Relaxed structures: CaTi2O4

In CaTi2O4, one O atom in 24 (next to 2 Ca and 3 Ti) was replaced by P, Cl or Se. All runs used one cell of 42 atoms, in which the atoms and the lattice relaxed.

P substituting for O (next to 2 Ca and 3 Ti) in CaTi2O4 (Cmcm), 1 in 24, relaxed in r2SCAN:
42
Lattice="4.6534 -4.8823 -0.0207 -4.6534 -4.8823 -0.0207 0 -0.0429 -10.2007" pbc="T T T"
O 1.551 -4.922 -10.162
Ti -3.102 -6.131 -9.584
Ti 0.013 -6.139 -9.548
Ti 3.089 -6.139 -9.548
O -1.54 -7.536 -9.151
O 1.551 -7.534 -9.139
O -0.011 -2.653 -9.13
O -3.102 -5.461 -7.799
Ca -0.009 -8.623 -7.683
O 0.011 -5.54 -7.687
O 3.091 -5.54 -7.687
Ca 1.551 -3.774 -7.672
Ca -1.542 -3.741 -7.662
O -1.543 -7.528 -6.268
O 1.551 -7.532 -6.224
O -0.009 -2.645 -6.247
Ti -3.102 -6.114 -5.937
Ti -0.016 -6.164 -5.801
Ti 3.119 -6.164 -5.801
O 0 -9.737 -5.375
O -1.552 -4.854 -5.354
O 1.551 -4.94 -5.169
Ti -3.102 -3.755 -4.5
Ti -0.038 -3.709 -4.467
Ti 3.14 -3.709 -4.467
O 0.035 -7.222 -4.097
O -1.586 -2.34 -4.077
P 1.551 -2.162 -3.832
Ca 1.551 -6.145 -2.659
O 0.017 -4.315 -2.541
O 3.085 -4.315 -2.541
O -3.102 -4.188 -2.532
Ca -1.467 -5.928 -2.274
Ca -0.084 -1.046 -2.253
O 0.024 -7.17 -1.067
O -1.575 -2.287 -1.047
O 1.551 -2.311 -1.012
Ti -3.102 -3.649 -0.652
Ti 0.029 -3.684 -0.646
Ti 3.073 -3.684 -0.646
O -1.538 -4.894 -0.03
O 4.64 -4.894 -0.03

P substituting for O (next to 2 Ca and 3 Ti) in CaTi2O4 (Cmcm), 1 in 24, relaxed in PBEsol:
42
Lattice="4.5888 -4.8723 -0.0239 -4.5888 -4.8723 -0.0239 0 -0.0497 -10.1711" pbc="T T T"
O 1.53 -4.916 -10.137
Ti -3.059 -6.131 -9.555
Ti 0.012 -6.137 -9.522
Ti 3.048 -6.137 -9.522
O -1.52 -7.523 -9.124
O 1.53 -7.522 -9.107
O -0.009 -2.65 -9.1
O -3.059 -5.468 -7.771
Ca -0.007 -8.622 -7.668
O 0.011 -5.544 -7.666
O 3.048 -5.544 -7.666
Ca 1.53 -3.783 -7.668
Ca -1.523 -3.749 -7.644
O -1.525 -7.526 -6.271
O 1.53 -7.527 -6.222
O -0.005 -2.654 -6.247
Ti -3.059 -6.137 -5.929
Ti -0.012 -6.157 -5.798
Ti 3.071 -6.157 -5.798
O 0.003 -9.735 -5.351
O -1.532 -4.863 -5.327
O 1.53 -4.939 -5.132
Ti -3.059 -3.754 -4.478
Ti -0.042 -3.697 -4.461
Ti 3.101 -3.697 -4.461
O 0.038 -7.211 -4.088
O -1.567 -2.339 -4.065
P 1.53 -2.152 -3.803
Ca 1.53 -6.124 -2.672
O 0.023 -4.288 -2.535
O 3.037 -4.288 -2.535
O -3.059 -4.169 -2.532
Ca -1.45 -5.894 -2.256
Ca -0.079 -1.021 -2.232
O 0.024 -7.153 -1.079
O -1.554 -2.281 -1.055
O 1.53 -2.308 -1.026
Ti 0.026 -3.671 -0.659
Ti 3.033 -3.671 -0.659
Ti -3.059 -3.635 -0.658
O -1.518 -4.879 -0.028
O 4.577 -4.879 -0.028

P substituting for O (next to 2 Ca and 3 Ti) in CaTi2O4 (Cmcm), 1 in 24, relaxed in r2SCAN+rVV10:
42
Lattice="4.6385 -4.8692 -0.0203 -4.6385 -4.8692 -0.0203 0 -0.042 -10.1739" pbc="T T T"
O 1.546 -4.91 -10.14
Ti -3.092 -6.114 -9.558
Ti 0.013 -6.121 -9.521
Ti 3.079 -6.121 -9.521
O -1.537 -7.514 -9.122
O 1.546 -7.514 -9.11
O -0.01 -2.645 -9.102
O -3.092 -5.444 -7.778
Ca -0.009 -8.6 -7.662
O 0.011 -5.525 -7.667
O 3.081 -5.525 -7.667
Ca 1.546 -3.765 -7.652
Ca -1.537 -3.731 -7.642
O -1.538 -7.507 -6.256
O 1.546 -7.511 -6.209
O -0.008 -2.638 -6.235
Ti -3.092 -6.101 -5.924
Ti -0.016 -6.149 -5.784
Ti 3.108 -6.149 -5.784
O 0 -9.707 -5.363
O -1.546 -4.838 -5.343
O 1.546 -4.924 -5.157
Ti -3.092 -3.747 -4.485
Ti -0.037 -3.7 -4.456
Ti 3.13 -3.7 -4.456
O 0.033 -7.201 -4.078
O -1.579 -2.332 -4.058
P 1.546 -2.154 -3.819
Ca 1.546 -6.127 -2.648
O 0.019 -4.301 -2.534
O 3.073 -4.301 -2.534
O -3.092 -4.179 -2.525
Ca -1.459 -5.913 -2.27
Ca -0.087 -1.044 -2.25
O 0.024 -7.152 -1.066
O -1.57 -2.283 -1.046
O 1.546 -2.303 -1.015
Ti 0.028 -3.672 -0.644
Ti 3.064 -3.672 -0.644
Ti -3.092 -3.64 -0.649
O -1.533 -4.882 -0.031
O 4.625 -4.882 -0.031

P substituting for O (next to 2 Ca and 3 Ti) in CaTi2O4 (Cmcm), 1 in 24, relaxed in HSE06:
42
Lattice="4.76 -4.7968 -0.0218 -4.76 -4.7968 -0.0218 0 -0.0448 -10.1292" pbc="T T T"
O -0.022 -9.604 -10.092
O -1.565 -4.808 -10.07
O 1.587 -4.771 -9.945
Ti -3.173 -6.028 -9.554
Ti 0.018 -6.029 -9.523
Ti 3.155 -6.029 -9.523
O -1.572 -7.405 -9.121
O 1.587 -7.394 -9.111
O -0.015 -2.609 -9.099
O -3.173 -5.334 -7.755
Ca -0.018 -8.457 -7.654
O 0.005 -5.444 -7.622
O 3.168 -5.444 -7.622
Ca -1.569 -3.66 -7.632
Ca 1.587 -3.72 -7.629
O -1.595 -7.405 -6.199
O 1.587 -7.426 -6.155
O 0.008 -2.609 -6.177
Ti -3.173 -5.957 -5.92
Ti -0.019 -6.046 -5.741
Ti 3.192 -6.046 -5.741
O -0.021 -9.559 -5.369
O -1.565 -4.762 -5.347
O 1.587 -4.854 -5.179
Ti -3.173 -3.751 -4.521
Ti -0.022 -3.645 -4.463
Ti 3.196 -3.645 -4.463
O 0.005 -7.103 -4.094
O -1.591 -2.307 -4.073
P 1.587 -2.1 -3.813
Ca 1.587 -6.102 -2.654
O 0.026 -4.257 -2.524
O 3.147 -4.257 -2.524
O -3.173 -4.097 -2.49
Ca -1.493 -5.846 -2.263
Ca -0.093 -1.049 -2.241
O 0.024 -7.04 -1.057
O 1.587 -2.274 -1.006
O -1.611 -2.244 -1.035
Ti 0.036 -3.659 -0.622
Ti 3.137 -3.659 -0.622
Ti -3.173 -3.632 -0.62

Cl substituting for O (next to 2 Ca and 3 Ti) in CaTi2O4 (Cmcm), 1 in 24, relaxed in r2SCAN:
42
Lattice="4.6588 -4.8926 -0.0081 -4.6588 -4.8926 -0.0081 0 -0.0168 -10.1371" pbc="T T T"
O 1.553 -4.904 -10.116
Ti -3.106 -6.103 -9.544
Ti 0.006 -6.107 -9.478
Ti 3.099 -6.107 -9.478
O -1.551 -7.521 -9.068
O 1.553 -7.514 -9.062
O -0.002 -2.629 -9.06
O -3.106 -5.431 -7.729
Ca -0.014 -8.571 -7.614
O -0.02 -5.508 -7.619
O 3.126 -5.508 -7.619
Ca 1.553 -3.788 -7.614
Ca -1.539 -3.678 -7.606
O 1.553 -7.487 -6.153
O -1.602 -7.527 -6.145
O 0.049 -2.635 -6.136
Ti -3.106 -6.068 -5.968
Ti -0.025 -6.128 -5.712
Ti 3.13 -6.128 -5.712
O -4.567 -4.891 -5.257
O -1.644 -4.891 -5.257
O 1.553 -4.905 -5.075
Ti -0.145 -3.842 -4.469
Ti 3.251 -3.842 -4.469
Ti -3.106 -3.66 -4.436
O 0.018 -7.219 -4.006
O -1.571 -2.326 -3.998
Cl 1.553 -2.235 -3.819
Ca 1.553 -6.091 -2.596
O -3.106 -4.283 -2.549
O 0.008 -4.316 -2.539
O 3.098 -4.316 -2.539
Ca -1.459 -5.966 -2.279
Ca -0.094 -1.073 -2.271
O 0.023 -7.184 -1.057
O -1.576 -2.291 -1.048
O 1.553 -2.304 -1.045
Ti -3.106 -3.66 -0.651
Ti 0.014 -3.685 -0.628
Ti 3.092 -3.685 -0.628
O -1.543 -4.912 -0.051
O -0.01 -0.02 -0.043

Cl substituting for O (next to 2 Ca and 3 Ti) in CaTi2O4 (Cmcm), 1 in 24, relaxed in PBEsol:
42
Lattice="4.584 -4.8911 -0.0103 -4.584 -4.8911 -0.0103 0 -0.0213 -10.1173" pbc="T T T"
O 1.528 -4.898 -10.086
Ti -3.056 -6.119 -9.523
Ti 0.007 -6.12 -9.46
Ti 3.049 -6.12 -9.46
O -1.526 -7.522 -9.048
O 1.528 -7.517 -9.043
O -0.002 -2.631 -9.038
O -3.056 -5.449 -7.714
Ca -0.015 -8.592 -7.614
O -0.011 -5.523 -7.604
O 3.067 -5.523 -7.604
Ca 1.528 -3.789 -7.6
Ca -1.513 -3.701 -7.603
O 1.528 -7.506 -6.165
O -1.566 -7.532 -6.142
O 0.038 -2.641 -6.132
Ti -3.056 -6.064 -5.956
Ti -0.003 -6.142 -5.725
Ti 3.059 -6.142 -5.725
O -4.514 -4.915 -5.228
O -1.598 -4.915 -5.228
O 1.528 -4.911 -5.054
Ti -0.156 -3.818 -4.444
Ti 3.212 -3.818 -4.444
Ti -3.056 -3.681 -4.433
O 0.014 -7.212 -4.004
O -1.542 -2.321 -3.994
Cl 1.528 -2.223 -3.815
Ca 1.528 -6.092 -2.617
O -3.056 -4.268 -2.54
O 0.013 -4.296 -2.539
O 3.043 -4.296 -2.539
Ca -1.445 -5.936 -2.259
Ca -0.083 -1.045 -2.249
O 0.024 -7.178 -1.07
O -1.552 -2.287 -1.06
O 1.528 -2.303 -1.059
Ti -3.056 -3.657 -0.663
Ti 0.014 -3.678 -0.642
Ti 3.042 -3.678 -0.642
O -1.519 -4.901 -0.035
O -0.009 -0.01 -0.025

Cl substituting for O (next to 2 Ca and 3 Ti) in CaTi2O4 (Cmcm), 1 in 24, relaxed in r2SCAN+rVV10:
42
Lattice="4.6429 -4.8816 -0.008 -4.6429 -4.8816 -0.008 0 -0.0165 -10.1116" pbc="T T T"
O 1.548 -4.894 -10.092
Ti -3.095 -6.091 -9.519
Ti 0.006 -6.095 -9.454
Ti 3.089 -6.095 -9.454
O -1.547 -7.504 -9.041
O 1.548 -7.498 -9.034
O 0 -2.622 -9.033
O -3.095 -5.417 -7.711
Ca -0.014 -8.553 -7.596
O -0.02 -5.497 -7.598
O 3.115 -5.497 -7.598
Ca 1.548 -3.78 -7.594
Ca -1.534 -3.672 -7.588
O -1.595 -7.512 -6.133
O 1.548 -7.471 -6.139
O 0.048 -2.63 -6.125
Ti -3.095 -6.056 -5.954
Ti -0.024 -6.116 -5.699
Ti 3.119 -6.116 -5.699
O -4.552 -4.881 -5.244
O -1.639 -4.881 -5.244
O 1.548 -4.893 -5.062
Ti -0.146 -3.831 -4.456
Ti 3.241 -3.831 -4.456
Ti -3.095 -3.654 -4.423
O 0.015 -7.2 -3.989
O -1.563 -2.318 -3.981
Cl 1.548 -2.229 -3.81
Ca 1.548 -6.076 -2.587
O -3.095 -4.275 -2.542
O 0.01 -4.302 -2.532
O 3.085 -4.302 -2.532
Ca -1.452 -5.952 -2.277
Ca -0.095 -1.07 -2.269
O 0.023 -7.168 -1.057
O -1.571 -2.287 -1.049
O 1.548 -2.297 -1.048
Ti -3.095 -3.653 -0.649
Ti 0.014 -3.675 -0.628
Ti 3.081 -3.675 -0.628
O -1.537 -4.901 -0.05
O -0.011 -0.019 -0.042

Cl substituting for O (next to 2 Ca and 3 Ti) in CaTi2O4 (Cmcm), 1 in 24, relaxed in HSE06:
42
Lattice="4.8502 -4.7724 -0.0052 -4.8502 -4.7724 -0.0052 0 -0.0106 -10.0127" pbc="T T T"
Ti -3.233 -5.912 -9.459
Ti 0.015 -5.909 -9.398
Ti 3.218 -5.909 -9.398
O -1.622 -7.332 -8.967
O 1.617 -7.333 -8.975
O 0.006 -2.56 -8.962
O -3.233 -5.239 -7.612
Ca -0.024 -8.325 -7.531
O -0.012 -5.369 -7.523
O 3.245 -5.369 -7.523
Ca 1.617 -3.664 -7.496
Ca -1.592 -3.552 -7.525
O 1.617 -7.336 -6.059
O -1.679 -7.339 -6.031
O 0.063 -2.566 -6.026
Ti -3.233 -5.841 -5.855
Ti -0.006 -5.972 -5.601
Ti 3.239 -5.972 -5.601
O -4.831 -4.772 -5.166
O -1.636 -4.772 -5.166
O 1.617 -4.781 -5.024
Ti -3.233 -3.666 -4.449
Ti -0.105 -3.741 -4.435
Ti 3.339 -3.741 -4.435
O 0.006 -7.043 -3.982
O -1.622 -2.27 -3.977
Cl 1.617 -2.181 -3.743
Ca 1.617 -5.988 -2.549
O -3.233 -4.2 -2.51
O 0.016 -4.219 -2.513
O 3.218 -4.219 -2.513
Ca -1.497 -5.845 -2.277
Ca -0.12 -1.073 -2.272
O 0.019 -6.995 -1.021
O -1.636 -2.223 -1.015
O 1.617 -2.228 -1.005
Ti -3.233 -3.598 -0.604
Ti 0.017 -3.612 -0.565
Ti 3.216 -3.612 -0.565
O -1.601 -4.799 -0.069
O -0.015 -0.026 -0.064
O 1.617 -4.776 -0.006

Se substituting for O (next to 2 Ca and 3 Ti) in CaTi2O4 (Cmcm), 1 in 24, relaxed in r2SCAN:
42
Lattice="4.6609 -4.8977 -0.0135 -4.6609 -4.8977 -0.0135 0 -0.0279 -10.2201" pbc="T T T"
O 1.554 -4.917 -10.177
Ti -3.107 -6.131 -9.611
Ti 0.014 -6.133 -9.547
Ti 3.094 -6.133 -9.547
O -1.544 -7.542 -9.152
O 1.554 -7.532 -9.144
O -0.009 -2.644 -9.139
O -3.107 -5.447 -7.819
Ca -0.014 -8.609 -7.693
O -0.002 -5.532 -7.696
O 3.109 -5.532 -7.696
Ca 1.554 -3.789 -7.663
Ca -1.539 -3.711 -7.679
O -1.561 -7.542 -6.246
O 1.554 -7.519 -6.224
O 0.007 -2.645 -6.232
Ti -3.107 -6.082 -6.022
Ti -0.022 -6.172 -5.788
Ti 3.129 -6.172 -5.788
O -4.611 -4.863 -5.394
O -1.604 -4.863 -5.394
O 1.554 -4.931 -5.176
Ti -0.127 -3.816 -4.489
Ti 3.234 -3.816 -4.489
Ti -3.107 -3.717 -4.501
O 0.045 -7.256 -4.088
O -1.598 -2.359 -4.075
Se 1.554 -2.18 -3.834
Ca 1.554 -6.144 -2.658
O 0.007 -4.338 -2.551
O 3.1 -4.338 -2.551
O -3.107 -4.218 -2.541
Ca -1.465 -5.941 -2.22
Ca -0.089 -1.043 -2.206
O 0.027 -7.191 -1.053
O -1.581 -2.294 -1.04
O 1.554 -2.326 -0.999
Ti -3.107 -3.649 -0.654
Ti 0.022 -3.694 -0.628
Ti 3.085 -3.694 -0.628
O -1.543 -4.909 -0.023
O -0.011 -0.012 -0.009

Se substituting for O (next to 2 Ca and 3 Ti) in CaTi2O4 (Cmcm), 1 in 24, relaxed in PBEsol:
42
Lattice="4.5852 -4.8951 -0.0203 -4.5852 -4.8951 -0.0203 0 -0.042 -10.2107" pbc="T T T"
O -1.517 -4.937 -10.227
O 1.528 -4.922 -10.168
O 4.574 -4.937 -10.227
Ti -3.057 -6.146 -9.608
Ti 0.013 -6.151 -9.547
Ti 3.043 -6.151 -9.547
O -1.52 -7.548 -9.15
O 1.528 -7.541 -9.136
O -0.008 -2.653 -9.129
O -3.057 -5.472 -7.818
Ca -0.016 -8.633 -7.702
O 0.006 -5.557 -7.692
O 3.051 -5.557 -7.692
Ca 1.528 -3.799 -7.676
Ca -1.513 -3.738 -7.682
O -1.537 -7.557 -6.26
O 1.528 -7.545 -6.249
O 0.008 -2.661 -6.239
Ti -3.057 -6.1 -6.035
Ti -0.006 -6.187 -5.815
Ti 3.063 -6.187 -5.815
O -4.547 -4.895 -5.376
O -1.567 -4.895 -5.376
O 1.528 -4.955 -5.135
Ti -0.132 -3.804 -4.472
Ti 3.189 -3.804 -4.472
Ti -3.057 -3.74 -4.494
O 0.043 -7.257 -4.105
O -1.571 -2.362 -4.085
Se 1.528 -2.163 -3.826
Ca 1.528 -6.148 -2.691
O 0.016 -4.317 -2.557
O 3.041 -4.317 -2.557
O -3.057 -4.196 -2.542
Ca -1.454 -5.903 -2.2
Ca -0.074 -1.008 -2.179
O 0.026 -7.18 -1.075
O -1.554 -2.285 -1.055
O 1.528 -2.323 -1.015
Ti -3.057 -3.64 -0.665
Ti 0.022 -3.683 -0.649
Ti 3.035 -3.683 -0.649

Se substituting for O (next to 2 Ca and 3 Ti) in CaTi2O4 (Cmcm), 1 in 24, relaxed in r2SCAN+rVV10:
42
Lattice="4.6454 -4.8861 -0.0135 -4.6454 -4.8861 -0.0135 0 -0.028 -10.1977" pbc="T T T"
O 1.548 -4.908 -10.157
Ti -3.097 -6.116 -9.59
Ti 0.013 -6.119 -9.525
Ti 3.084 -6.119 -9.525
O -1.541 -7.524 -9.128
O 1.548 -7.517 -9.119
O -0.008 -2.638 -9.115
O -3.097 -5.433 -7.804
Ca -0.015 -8.589 -7.673
O -0.001 -5.521 -7.678
O 3.098 -5.521 -7.678
Ca 1.548 -3.781 -7.65
Ca -1.534 -3.703 -7.659
O -1.558 -7.526 -6.235
O 1.548 -7.502 -6.212
O 0.009 -2.64 -6.221
Ti -3.097 -6.074 -6.013
Ti -0.02 -6.158 -5.774
Ti 3.117 -6.158 -5.774
O -4.596 -4.851 -5.387
O -1.598 -4.851 -5.387
O 1.548 -4.919 -5.162
Ti -0.124 -3.807 -4.477
Ti 3.221 -3.807 -4.477
Ti -3.097 -3.713 -4.49
O 0.041 -7.237 -4.073
O -1.589 -2.351 -4.06
Se 1.548 -2.17 -3.825
Ca 1.548 -6.131 -2.65
O 0.011 -4.323 -2.545
O 3.086 -4.323 -2.545
O -3.097 -4.21 -2.534
Ca -1.457 -5.926 -2.218
Ca -0.092 -1.04 -2.205
O 0.028 -7.174 -1.053
O -1.576 -2.288 -1.04
O 1.548 -2.318 -1.002
Ti -3.097 -3.641 -0.652
Ti 0.023 -3.682 -0.629
Ti 3.074 -3.682 -0.629
O -1.537 -4.898 -0.024
O -0.011 -0.012 -0.011

Se substituting for O (next to 2 Ca and 3 Ti) in CaTi2O4 (Cmcm), 1 in 24, relaxed in HSE06:
42
Lattice="4.8143 -4.7845 -0.0102 -4.8143 -4.7845 -0.0102 0 -0.0207 -10.1342" pbc="T T T"
O -0.017 -9.568 -10.101
O -1.588 -4.783 -10.091
O 1.605 -4.737 -9.959
Ti -3.21 -5.981 -9.553
Ti 0.022 -5.972 -9.5
Ti 3.188 -5.972 -9.5
O -1.592 -7.366 -9.103
O 1.605 -7.35 -9.099
O -0.013 -2.582 -9.093
O -3.21 -5.256 -7.756
Ca -0.027 -8.382 -7.639
O -0.006 -5.402 -7.631
O 3.216 -5.402 -7.631
Ca 1.605 -3.713 -7.598
Ca -1.578 -3.598 -7.629
O -1.634 -7.365 -6.155
O 1.605 -7.374 -6.132
O 0.029 -2.581 -6.145
Ti -3.21 -5.888 -5.971
Ti -0.02 -6.017 -5.694
Ti 3.229 -6.017 -5.694
O -0.002 -9.512 -5.403
O -1.602 -4.727 -5.393
O 1.605 -4.799 -5.208
Ti -3.21 -3.712 -4.534
Ti -0.091 -3.721 -4.49
Ti 3.301 -3.721 -4.49
O 0.021 -7.105 -4.069
O -1.626 -2.32 -4.059
Se 1.605 -2.098 -3.787
Ca 1.605 -6.073 -2.632
O 0.02 -4.245 -2.516
O 3.189 -4.245 -2.516
O -3.21 -4.11 -2.484
Ca -1.488 -5.831 -2.207
Ca -0.117 -1.046 -2.196
O 0.033 -7.014 -1.028
O 1.605 -2.262 -0.981
O -1.638 -2.229 -1.018
Ti -3.21 -3.615 -0.61
Ti 0.032 -3.647 -0.589
Ti 3.178 -3.647 -0.589
